Relaxed structures: HfVSSe3

In HfVSSe3, every V atom was replaced by Ti or Ta. Each began in the structure of HfVSSe3, and the atoms and the lattice relaxed within its symmetry.

HfVSSe3 (P3m1), spin-polarized, relaxed in rev-vdW-DF2 (VASP):
{"group": "P3m1", "cell": {"a": 3.548, "c": 23.844}, "sites": [["Hf", "1b", "1/3", "2/3", 0.4993], ["Hf", "1b", "1/3", "2/3", 0.7545], ["S", "1a", 0, 0, 0.6922], ["S", "1c", "2/3", "1/3", 0.8168], ["Se", "1a", 0, 0, 0.1827], ["Se", "1a", 0, 0, 0.4294], ["Se", "1a", 0, 0, 0.9393], ["Se", "1c", "2/3", "1/3", 0.0636], ["Se", "1c", "2/3", "1/3", 0.3069], ["Se", "1c", "2/3", "1/3", 0.569], ["V", "1b", "1/3", "2/3", 0.0015], ["V", "1b", "1/3", "2/3", 0.2448]]}

HfTiSSe3 (P3m1), relaxed in PBE+D3(BJ) (GPAW) (doubtful):
{"group": "P3m1", "cell": {"a": 3.578, "c": 23.537}, "sites": [["Hf", "1b", "1/3", "2/3", 0.5002], ["Hf", "1b", "1/3", "2/3", 0.7535], ["S", "1a", 0, 0, 0.6909], ["S", "1c", "2/3", "1/3", 0.8161], ["Se", "1a", 0, 0, 0.1818], ["Se", "1a", 0, 0, 0.43], ["Se", "1a", 0, 0, 0.9358], ["Se", "1c", "2/3", "1/3", 0.0646], ["Se", "1c", "2/3", "1/3", 0.3106], ["Se", "1c", "2/3", "1/3", 0.5702], ["Ti", "1b", "1/3", "2/3", 0.0001], ["Ti", "1b", "1/3", "2/3", 0.2462]]}

HfTiSSe3 (P3m1), relaxed in rev-vdW-DF2 (VASP):
{"group": "P3m1", "cell": {"a": 3.602, "c": 24.049}, "sites": [["Hf", "1b", "1/3", "2/3", 0.5011], ["Hf", "1b", "1/3", "2/3", 0.7529], ["S", "1a", 0, 0, 0.6921], ["S", "1c", "2/3", "1/3", 0.8136], ["Se", "1a", 0, 0, 0.1838], ["Se", "1a", 0, 0, 0.4329], ["Se", "1a", 0, 0, 0.9363], ["Se", "1c", "2/3", "1/3", 0.0623], ["Se", "1c", "2/3", "1/3", 0.3098], ["Se", "1c", "2/3", "1/3", 0.5693], ["Ti", "1b", "1/3", "2/3", 0.2467], ["Ti", "1b", "1/3", "2/3", 0.9993]]}

HfTaSSe3 (P3m1), relaxed in rev-vdW-DF2 (VASP):
{"group": "P3m1", "cell": {"a": 3.573, "c": 24.487}, "sites": [["Hf", "1b", "1/3", "2/3", 0.5033], ["Hf", "1b", "1/3", "2/3", 0.7509], ["S", "1a", 0, 0, 0.6908], ["S", "1c", "2/3", "1/3", 0.8113], ["Se", "1a", 0, 0, 0.1833], ["Se", "1a", 0, 0, 0.4356], ["Se", "1a", 0, 0, 0.9303], ["Se", "1c", "2/3", "1/3", 0.0626], ["Se", "1c", "2/3", "1/3", 0.3155], ["Se", "1c", "2/3", "1/3", 0.5706], ["Ta", "1b", "1/3", "2/3", 0.2495], ["Ta", "1b", "1/3", "2/3", 0.9964]]}

HfTaSSe3 (P3m1), relaxed in r2SCAN+rVV10 (VASP):
{"group": "P3m1", "cell": {"a": 3.594, "c": 24.669}, "sites": [["Hf", "1b", "1/3", "2/3", 0.5033], ["Hf", "1b", "1/3", "2/3", 0.7509], ["S", "1a", 0, 0, 0.6921], ["S", "1c", "2/3", "1/3", 0.8098], ["Se", "1a", 0, 0, 0.1848], ["Se", "1a", 0, 0, 0.4374], ["Se", "1a", 0, 0, 0.9321], ["Se", "1c", "2/3", "1/3", 0.061], ["Se", "1c", "2/3", "1/3", 0.3138], ["Se", "1c", "2/3", "1/3", 0.5689], ["Ta", "1b", "1/3", "2/3", 0.2494], ["Ta", "1b", "1/3", "2/3", 0.9965]]}

HfTaSSe3 (P3m1), held on the lattice of HfVSSe3, relaxed in PBE+D3(BJ) (GPAW):
{"group": "P3m1", "cell": {"a": 3.529, "c": 23.357}, "sites": [["Hf", "1b", "1/3", "2/3", 0.503], ["Hf", "1b", "1/3", "2/3", 0.7513], ["S", "1a", 0, 0, 0.6877], ["S", "1c", "2/3", "1/3", 0.8153], ["Se", "1a", 0, 0, 0.1795], ["Se", "1a", 0, 0, 0.4316], ["Se", "1a", 0, 0, 0.9276], ["Se", "1c", "2/3", "1/3", 0.0663], ["Se", "1c", "2/3", "1/3", 0.3182], ["Se", "1c", "2/3", "1/3", 0.5738], ["Ta", "1b", "1/3", "2/3", 0.2489], ["Ta", "1b", "1/3", "2/3", 0.9969]]}

HfTaSSe3 (P3m1), held on the lattice of HfVSSe3, relaxed in rev-vdW-DF2 (VASP):
{"group": "P3m1", "cell": {"a": 3.548, "c": 23.844}, "sites": [["Hf", "1b", "1/3", "2/3", 0.5034], ["Hf", "1b", "1/3", "2/3", 0.751], ["S", "1a", 0, 0, 0.689], ["S", "1c", "2/3", "1/3", 0.8133], ["Se", "1a", 0, 0, 0.1811], ["Se", "1a", 0, 0, 0.4337], ["Se", "1a", 0, 0, 0.9284], ["Se", "1c", "2/3", "1/3", 0.0644], ["Se", "1c", "2/3", "1/3", 0.3173], ["Se", "1c", "2/3", "1/3", 0.5727], ["Ta", "1b", "1/3", "2/3", 0.2492], ["Ta", "1b", "1/3", "2/3", 0.9963]]}
